Relaxed structures: In7As2Sb5

A uniaxial stress strained In7As2Sb5 along [11-20]. Positive strain is tensile. Indices refer to the conventional cell of the ordered crystal (R3m). On the cubic axes of the simpler crystal in which As and Sb aren't told apart, [11-20] is of the type <110>. The atoms and the rest of the lattice relaxed, so that the only stress is the imposed one.

In7As2Sb5 (R3m), relaxed in PBEsol:
{"group": "R3m", "cell": {"a": 4.528, "c": 77.518}, "sites": [["As", "3a", 0, 0, 0.3221], ["As", "3a", 0, 0, 0.4642], ["In", "3a", 0, 0, 0.1404], ["In", "3a", 0, 0, 0.2881], ["In", "3a", 0, 0, 0.4301], ["In", "3a", 0, 0, 0.5723], ["In", "3a", 0, 0, 0.7143], ["In", "3a", 0, 0, 0.8564], ["In", "3a", 0, 0, 0.9984], ["Sb", "3a", 0, 0, 0.0349], ["Sb", "3a", 0, 0, 0.177], ["Sb", "3a", 0, 0, 0.6085], ["Sb", "3a", 0, 0, 0.7506], ["Sb", "3a", 0, 0, 0.8927]]}

In7As2Sb5 (R3m), relaxed in revPBE0:
{"group": "R3m", "cell": {"a": 4.562, "c": 78.249}, "sites": [["As", "3a", 0, 0, 0.3218], ["As", "3a", 0, 0, 0.464], ["In", "3a", 0, 0, 0.1408], ["In", "3a", 0, 0, 0.2877], ["In", "3a", 0, 0, 0.4299], ["In", "3a", 0, 0, 0.5721], ["In", "3a", 0, 0, 0.7143], ["In", "3a", 0, 0, 0.8566], ["In", "3a", 0, 0, 0.9986], ["Sb", "3a", 0, 0, 0.035], ["Sb", "3a", 0, 0, 0.1772], ["Sb", "3a", 0, 0, 0.6084], ["Sb", "3a", 0, 0, 0.7506], ["Sb", "3a", 0, 0, 0.8928]]}

In7As2Sb5 (R3m), -1.5% uniaxial strain along [11-20], relaxed in PBEsol:
{"group": "Cm", "cell": {"a": 7.896, "b": 4.46, "c": 26.021, "beta": 95.4}, "sites": [["As", "2a", 0.3205, 0, 0.9661], ["As", "2a", 0.4628, 0, 0.3924], ["In", "2a", 0.0738, 0.5, 0.7169], ["In", "2a", 0.1407, 0, 0.4215], ["In", "2a", 0.2163, 0.5, 0.1432], ["In", "2a", 0.289, 0, 0.8643], ["In", "2a", 0.3584, 0.5, 0.5695], ["In", "2a", 0.4313, 0, 0.2906], ["In", "2a", 0.4984, 0.5, 0.9952], ["Sb", "2a", 0.0344, 0, 0.1045], ["Sb", "2a", 0.1069, 0.5, 0.8254], ["Sb", "2a", 0.1766, 0, 0.5308], ["Sb", "2a", 0.2491, 0.5, 0.2517], ["Sb", "2a", 0.3917, 0.5, 0.6781]]}

In7As2Sb5 (R3m), -1.5% uniaxial strain along [11-20], relaxed in r2SCAN:
{"group": "Cm", "cell": {"a": 7.928, "b": 4.484, "c": 26.165, "beta": 95.41}, "sites": [["As", "2a", 0.3207, 0, 0.9657], ["As", "2a", 0.463, 0, 0.392], ["In", "2a", 0.0735, 0.5, 0.7169], ["In", "2a", 0.1409, 0, 0.4218], ["In", "2a", 0.2157, 0.5, 0.1432], ["In", "2a", 0.2889, 0, 0.8641], ["In", "2a", 0.358, 0.5, 0.5695], ["In", "2a", 0.4311, 0, 0.2903], ["In", "2a", 0.4986, 0.5, 0.9956], ["Sb", "2a", 0.0342, 0, 0.1047], ["Sb", "2a", 0.1073, 0.5, 0.8254], ["Sb", "2a", 0.1766, 0, 0.531], ["Sb", "2a", 0.2497, 0.5, 0.2517], ["Sb", "2a", 0.3919, 0.5, 0.6782]]}

In7As2Sb5 (R3m), -1.5% uniaxial strain along [11-20], relaxed in revPBE0:
{"group": "Cm", "cell": {"a": 7.928, "b": 4.493, "c": 26.29, "beta": 95.43}, "sites": [["As", "2a", 0.3211, 0, 0.9651], ["As", "2a", 0.4632, 0, 0.3917], ["In", "2a", 0.073, 0.5, 0.7166], ["In", "2a", 0.1409, 0, 0.4227], ["In", "2a", 0.2153, 0.5, 0.1433], ["In", "2a", 0.2884, 0, 0.8634], ["In", "2a", 0.3575, 0.5, 0.5699], ["In", "2a", 0.4305, 0, 0.29], ["In", "2a", 0.4989, 0.5, 0.9961], ["Sb", "2a", 0.0346, 0, 0.1048], ["Sb", "2a", 0.1077, 0.5, 0.825], ["Sb", "2a", 0.1767, 0, 0.5314], ["Sb", "2a", 0.2499, 0.5, 0.2516], ["Sb", "2a", 0.3923, 0.5, 0.6782]]}

In7As2Sb5 (R3m), -1.5% uniaxial strain along [11-20], relaxed in HSE06:
{"group": "Cm", "cell": {"a": 7.901, "b": 4.474, "c": 26.172, "beta": 95.39}, "sites": [["As", "2a", 0.3208, 0, 0.9652], ["As", "2a", 0.463, 0, 0.3919], ["In", "2a", 0.0731, 0.5, 0.7167], ["In", "2a", 0.1408, 0, 0.4225], ["In", "2a", 0.2155, 0.5, 0.1433], ["In", "2a", 0.2887, 0, 0.8635], ["In", "2a", 0.3576, 0.5, 0.5698], ["In", "2a", 0.4308, 0, 0.2901], ["In", "2a", 0.4987, 0.5, 0.996], ["Sb", "2a", 0.0346, 0, 0.1048], ["Sb", "2a", 0.1079, 0.5, 0.8251], ["Sb", "2a", 0.1766, 0, 0.5314], ["Sb", "2a", 0.2499, 0.5, 0.2517], ["Sb", "2a", 0.3922, 0.5, 0.6782]]}

In7As2Sb5 (R3m), -0.75% uniaxial strain along [11-20], relaxed in PBEsol:
{"group": "Cm", "cell": {"a": 7.869, "b": 4.494, "c": 25.995, "beta": 95.58}, "sites": [["As", "2a", 0.3213, 0, 0.9662], ["As", "2a", 0.4635, 0, 0.3924], ["In", "2a", 0.073, 0.5, 0.7169], ["In", "2a", 0.1406, 0, 0.4213], ["In", "2a", 0.2152, 0.5, 0.1431], ["In", "2a", 0.2885, 0, 0.8643], ["In", "2a", 0.3574, 0.5, 0.5693], ["In", "2a", 0.4307, 0, 0.2904], ["In", "2a", 0.4984, 0.5, 0.9952], ["Sb", "2a", 0.0346, 0, 0.1046], ["Sb", "2a", 0.1077, 0.5, 0.8255], ["Sb", "2a", 0.1768, 0, 0.5309], ["Sb", "2a", 0.25, 0.5, 0.2518], ["Sb", "2a", 0.3922, 0.5, 0.6781]]}

In7As2Sb5 (R3m), -0.75% uniaxial strain along [11-20], relaxed in r2SCAN:
{"group": "Cm", "cell": {"a": 7.907, "b": 4.518, "c": 26.133, "beta": 95.59}, "sites": [["As", "2a", 0.3213, 0, 0.9657], ["As", "2a", 0.4635, 0, 0.3921], ["In", "2a", 0.0729, 0.5, 0.7167], ["In", "2a", 0.1407, 0, 0.4218], ["In", "2a", 0.215, 0.5, 0.1431], ["In", "2a", 0.2884, 0, 0.8639], ["In", "2a", 0.3573, 0.5, 0.5695], ["In", "2a", 0.4306, 0, 0.2902], ["In", "2a", 0.4985, 0.5, 0.9955], ["Sb", "2a", 0.0346, 0, 0.1048], ["Sb", "2a", 0.1078, 0.5, 0.8254], ["Sb", "2a", 0.1768, 0, 0.5311], ["Sb", "2a", 0.2501, 0.5, 0.2518], ["Sb", "2a", 0.3923, 0.5, 0.6783]]}

In7As2Sb5 (R3m), -0.75% uniaxial strain along [11-20], relaxed in revPBE0:
{"group": "Cm", "cell": {"a": 7.912, "b": 4.527, "c": 26.254, "beta": 95.58}, "sites": [["As", "2a", 0.3214, 0, 0.9652], ["As", "2a", 0.4636, 0, 0.3919], ["In", "2a", 0.0724, 0.5, 0.7165], ["In", "2a", 0.1408, 0, 0.4226], ["In", "2a", 0.2147, 0.5, 0.1432], ["In", "2a", 0.2881, 0, 0.8633], ["In", "2a", 0.3569, 0.5, 0.5698], ["In", "2a", 0.4302, 0, 0.2899], ["In", "2a", 0.4987, 0.5, 0.996], ["Sb", "2a", 0.0349, 0, 0.1049], ["Sb", "2a", 0.1083, 0.5, 0.8251], ["Sb", "2a", 0.177, 0, 0.5315], ["Sb", "2a", 0.2504, 0.5, 0.2517], ["Sb", "2a", 0.3926, 0.5, 0.6783]]}

In7As2Sb5 (R3m), -0.75% uniaxial strain along [11-20], relaxed in HSE06:
{"group": "Cm", "cell": {"a": 7.885, "b": 4.508, "c": 26.143, "beta": 95.59}, "sites": [["As", "2a", 0.3213, 0, 0.9653], ["As", "2a", 0.4634, 0, 0.3919], ["In", "2a", 0.0727, 0.5, 0.7166], ["In", "2a", 0.1408, 0, 0.4224], ["In", "2a", 0.215, 0.5, 0.1432], ["In", "2a", 0.2881, 0, 0.8634], ["In", "2a", 0.3572, 0.5, 0.5697], ["In", "2a", 0.4303, 0, 0.29], ["In", "2a", 0.4987, 0.5, 0.9959], ["Sb", "2a", 0.0349, 0, 0.1049], ["Sb", "2a", 0.1079, 0.5, 0.8252], ["Sb", "2a", 0.177, 0, 0.5315], ["Sb", "2a", 0.2501, 0.5, 0.2518], ["Sb", "2a", 0.3925, 0.5, 0.6783]]}

In7As2Sb5 (R3m), +0.75% uniaxial strain along [11-20], relaxed in PBEsol:
{"group": "Cm", "cell": {"a": 7.816, "b": 4.562, "c": 25.948, "beta": 95.99}, "sites": [["As", "2a", 0.0353, 0.5, 0.6075], ["As", "2a", 0.1773, 0.5, 0.0337], ["In", "2a", 0.0017, 0, 0.0049], ["In", "2a", 0.0706, 0.5, 0.7097], ["In", "2a", 0.1444, 0, 0.4308], ["In", "2a", 0.2125, 0.5, 0.1359], ["In", "2a", 0.2862, 0, 0.857], ["In", "2a", 0.3598, 0.5, 0.5788], ["In", "2a", 0.4285, 0, 0.2833], ["Sb", "2a", 0.1068, 0, 0.3217], ["Sb", "2a", 0.2489, 0, 0.7481], ["Sb", "2a", 0.3227, 0.5, 0.469], ["Sb", "2a", 0.3908, 0, 0.1744], ["Sb", "2a", 0.4645, 0.5, 0.8952]]}

In7As2Sb5 (R3m), +0.75% uniaxial strain along [11-20], relaxed in r2SCAN:
{"group": "Cm", "cell": {"a": 7.859, "b": 4.586, "c": 26.084, "beta": 95.98}, "sites": [["As", "2a", 0.0355, 0.5, 0.6078], ["As", "2a", 0.1775, 0.5, 0.0341], ["In", "2a", 0.0016, 0, 0.0046], ["In", "2a", 0.0705, 0.5, 0.71], ["In", "2a", 0.1443, 0, 0.4307], ["In", "2a", 0.2126, 0.5, 0.1363], ["In", "2a", 0.2863, 0, 0.8571], ["In", "2a", 0.3596, 0.5, 0.5784], ["In", "2a", 0.4285, 0, 0.2834], ["Sb", "2a", 0.1067, 0, 0.3215], ["Sb", "2a", 0.2489, 0, 0.748], ["Sb", "2a", 0.3226, 0.5, 0.4687], ["Sb", "2a", 0.3908, 0, 0.1744], ["Sb", "2a", 0.4646, 0.5, 0.895]]}

In7As2Sb5 (R3m), +0.75% uniaxial strain along [11-20], relaxed in revPBE0:
{"group": "Cm", "cell": {"a": 7.888, "b": 4.596, "c": 26.181, "beta": 95.91}, "sites": [["As", "2a", 0.0354, 0.5, 0.608], ["As", "2a", 0.1777, 0.5, 0.0346], ["In", "2a", 0.0013, 0, 0.0042], ["In", "2a", 0.0705, 0.5, 0.7103], ["In", "2a", 0.1441, 0, 0.4304], ["In", "2a", 0.2126, 0.5, 0.137], ["In", "2a", 0.2863, 0, 0.8571], ["In", "2a", 0.359, 0.5, 0.5775], ["In", "2a", 0.4283, 0, 0.2837], ["Sb", "2a", 0.1069, 0, 0.3214], ["Sb", "2a", 0.2491, 0, 0.7481], ["Sb", "2a", 0.3227, 0.5, 0.4682], ["Sb", "2a", 0.3912, 0, 0.1747], ["Sb", "2a", 0.4649, 0.5, 0.8948]]}

In7As2Sb5 (R3m), +0.75% uniaxial strain along [11-20], relaxed in HSE06:
{"group": "Cm", "cell": {"a": 7.851, "b": 4.577, "c": 26.081, "beta": 95.94}, "sites": [["As", "2a", 0.0354, 0.5, 0.608], ["As", "2a", 0.1776, 0.5, 0.0345], ["In", "2a", 0.0014, 0, 0.0043], ["In", "2a", 0.0704, 0.5, 0.7102], ["In", "2a", 0.1442, 0, 0.4305], ["In", "2a", 0.2126, 0.5, 0.1368], ["In", "2a", 0.2863, 0, 0.857], ["In", "2a", 0.3592, 0.5, 0.5778], ["In", "2a", 0.4284, 0, 0.2836], ["Sb", "2a", 0.1069, 0, 0.3215], ["Sb", "2a", 0.249, 0, 0.748], ["Sb", "2a", 0.3227, 0.5, 0.4683], ["Sb", "2a", 0.3911, 0, 0.1746], ["Sb", "2a", 0.4648, 0.5, 0.8949]]}

In7As2Sb5 (R3m), +1.5% uniaxial strain along [11-20], relaxed in PBEsol:
{"group": "Cm", "cell": {"a": 7.788, "b": 4.596, "c": 25.924, "beta": 96.21}, "sites": [["As", "2a", 0.0347, 0.5, 0.6073], ["As", "2a", 0.1768, 0.5, 0.0337], ["In", "2a", 0.002, 0, 0.0051], ["In", "2a", 0.0714, 0.5, 0.7098], ["In", "2a", 0.1451, 0, 0.4309], ["In", "2a", 0.2132, 0.5, 0.136], ["In", "2a", 0.2867, 0, 0.8571], ["In", "2a", 0.36, 0.5, 0.5788], ["In", "2a", 0.4292, 0, 0.2834], ["Sb", "2a", 0.1062, 0, 0.3216], ["Sb", "2a", 0.2485, 0, 0.748], ["Sb", "2a", 0.3222, 0.5, 0.4688], ["Sb", "2a", 0.3903, 0, 0.1743], ["Sb", "2a", 0.4638, 0.5, 0.8951]]}

In7As2Sb5 (R3m), +1.5% uniaxial strain along [11-20], relaxed in r2SCAN:
{"group": "Cm", "cell": {"a": 7.838, "b": 4.62, "c": 26.057, "beta": 96.2}, "sites": [["As", "2a", 0.035, 0.5, 0.6077], ["As", "2a", 0.1771, 0.5, 0.0341], ["In", "2a", 0.0017, 0, 0.0047], ["In", "2a", 0.071, 0.5, 0.7101], ["In", "2a", 0.1448, 0, 0.4308], ["In", "2a", 0.2131, 0.5, 0.1364], ["In", "2a", 0.2868, 0, 0.8571], ["In", "2a", 0.3597, 0.5, 0.5784], ["In", "2a", 0.4289, 0, 0.2835], ["Sb", "2a", 0.1063, 0, 0.3214], ["Sb", "2a", 0.2485, 0, 0.7479], ["Sb", "2a", 0.3222, 0.5, 0.4686], ["Sb", "2a", 0.3905, 0, 0.1743], ["Sb", "2a", 0.4643, 0.5, 0.8949]]}

In7As2Sb5 (R3m), +1.5% uniaxial strain along [11-20], relaxed in revPBE0:
{"group": "Cm", "cell": {"a": 7.874, "b": 4.63, "c": 26.148, "beta": 96.09}, "sites": [["As", "2a", 0.035, 0.5, 0.6078], ["As", "2a", 0.1773, 0.5, 0.0346], ["In", "2a", 0.0013, 0, 0.0043], ["In", "2a", 0.0707, 0.5, 0.7104], ["In", "2a", 0.1447, 0, 0.4306], ["In", "2a", 0.2128, 0.5, 0.137], ["In", "2a", 0.2869, 0, 0.8572], ["In", "2a", 0.359, 0.5, 0.5777], ["In", "2a", 0.4288, 0, 0.2838], ["Sb", "2a", 0.1067, 0, 0.3213], ["Sb", "2a", 0.2486, 0, 0.7479], ["Sb", "2a", 0.3225, 0.5, 0.4681], ["Sb", "2a", 0.3908, 0, 0.1746], ["Sb", "2a", 0.4648, 0.5, 0.8947]]}

In7As2Sb5 (R3m), +1.5% uniaxial strain along [11-20], relaxed in HSE06:
{"group": "Cm", "cell": {"a": 7.835, "b": 4.611, "c": 26.047, "beta": 96.11}, "sites": [["As", "2a", 0.035, 0.5, 0.6079], ["As", "2a", 0.1773, 0.5, 0.0345], ["In", "2a", 0.0015, 0, 0.0044], ["In", "2a", 0.0707, 0.5, 0.7103], ["In", "2a", 0.1447, 0, 0.4306], ["In", "2a", 0.2129, 0.5, 0.1369], ["In", "2a", 0.2871, 0, 0.8571], ["In", "2a", 0.3592, 0.5, 0.5778], ["In", "2a", 0.4288, 0, 0.2837], ["Sb", "2a", 0.1065, 0, 0.3213], ["Sb", "2a", 0.2484, 0, 0.7479], ["Sb", "2a", 0.3224, 0.5, 0.4682], ["Sb", "2a", 0.3906, 0, 0.1745], ["Sb", "2a", 0.4648, 0.5, 0.8948]]}

In7As2Sb5 (R3m), +1.5% uniaxial strain along [11-20], other dimensions held, relaxed in PBEsol:
{"group": "Cm", "cell": {"a": 7.843, "b": 4.596, "c": 25.971, "beta": 95.78}, "sites": [["As", "2a", 0.3229, 0, 0.9663], ["As", "2a", 0.4648, 0, 0.3926], ["In", "2a", 0.071, 0.5, 0.7166], ["In", "2a", 0.1397, 0, 0.4212], ["In", "2a", 0.2133, 0.5, 0.1429], ["In", "2a", 0.2873, 0, 0.8639], ["In", "2a", 0.355, 0.5, 0.5691], ["In", "2a", 0.4291, 0, 0.2901], ["In", "2a", 0.498, 0.5, 0.995], ["Sb", "2a", 0.0359, 0, 0.1049], ["Sb", "2a", 0.1099, 0.5, 0.8257], ["Sb", "2a", 0.1776, 0, 0.5312], ["Sb", "2a", 0.2518, 0.5, 0.252], ["Sb", "2a", 0.3937, 0.5, 0.6784]]}

In7As2Sb5 (R3m), +1.5% uniaxial strain along [11-20], other dimensions held, relaxed in r2SCAN:
{"group": "Cm", "cell": {"a": 7.884, "b": 4.62, "c": 26.107, "beta": 95.78}, "sites": [["As", "2a", 0.3227, 0, 0.9658], ["As", "2a", 0.4646, 0, 0.3922], ["In", "2a", 0.0711, 0.5, 0.7165], ["In", "2a", 0.14, 0, 0.4216], ["In", "2a", 0.2132, 0.5, 0.1429], ["In", "2a", 0.2873, 0, 0.8636], ["In", "2a", 0.3551, 0.5, 0.5692], ["In", "2a", 0.4292, 0, 0.2899], ["In", "2a", 0.4982, 0.5, 0.9953], ["Sb", "2a", 0.0358, 0, 0.1051], ["Sb", "2a", 0.1098, 0.5, 0.8257], ["Sb", "2a", 0.1777, 0, 0.5315], ["Sb", "2a", 0.2517, 0.5, 0.2521], ["Sb", "2a", 0.3936, 0.5, 0.6786]]}

In7As2Sb5 (R3m), +1.5% uniaxial strain along [11-20], other dimensions held, relaxed in revPBE0:
{"group": "Cm", "cell": {"a": 7.901, "b": 4.63, "c": 26.214, "beta": 95.77}, "sites": [["As", "2a", 0.3223, 0, 0.9654], ["As", "2a", 0.4646, 0, 0.392], ["In", "2a", 0.0713, 0.5, 0.7162], ["In", "2a", 0.1406, 0, 0.4224], ["In", "2a", 0.2132, 0.5, 0.1429], ["In", "2a", 0.2873, 0, 0.863], ["In", "2a", 0.3555, 0.5, 0.5695], ["In", "2a", 0.4295, 0, 0.2896], ["In", "2a", 0.4983, 0.5, 0.9957], ["Sb", "2a", 0.0353, 0, 0.1053], ["Sb", "2a", 0.1093, 0.5, 0.8254], ["Sb", "2a", 0.1777, 0, 0.5319], ["Sb", "2a", 0.2515, 0.5, 0.252], ["Sb", "2a", 0.3934, 0.5, 0.6787]]}

In7As2Sb5 (R3m), +1.5% uniaxial strain along [11-20], other dimensions held, relaxed in HSE06:
{"group": "Cm", "cell": {"a": 7.868, "b": 4.611, "c": 26.112, "beta": 95.76}, "sites": [["As", "2a", 0.3225, 0, 0.9654], ["As", "2a", 0.4647, 0, 0.392], ["In", "2a", 0.0712, 0.5, 0.7163], ["In", "2a", 0.1405, 0, 0.4222], ["In", "2a", 0.2131, 0.5, 0.1429], ["In", "2a", 0.2873, 0, 0.8631], ["In", "2a", 0.3553, 0.5, 0.5694], ["In", "2a", 0.4294, 0, 0.2897], ["In", "2a", 0.4983, 0.5, 0.9957], ["Sb", "2a", 0.0354, 0, 0.1052], ["Sb", "2a", 0.1096, 0.5, 0.8255], ["Sb", "2a", 0.1776, 0, 0.5318], ["Sb", "2a", 0.2516, 0.5, 0.252], ["Sb", "2a", 0.3935, 0.5, 0.6786]]}
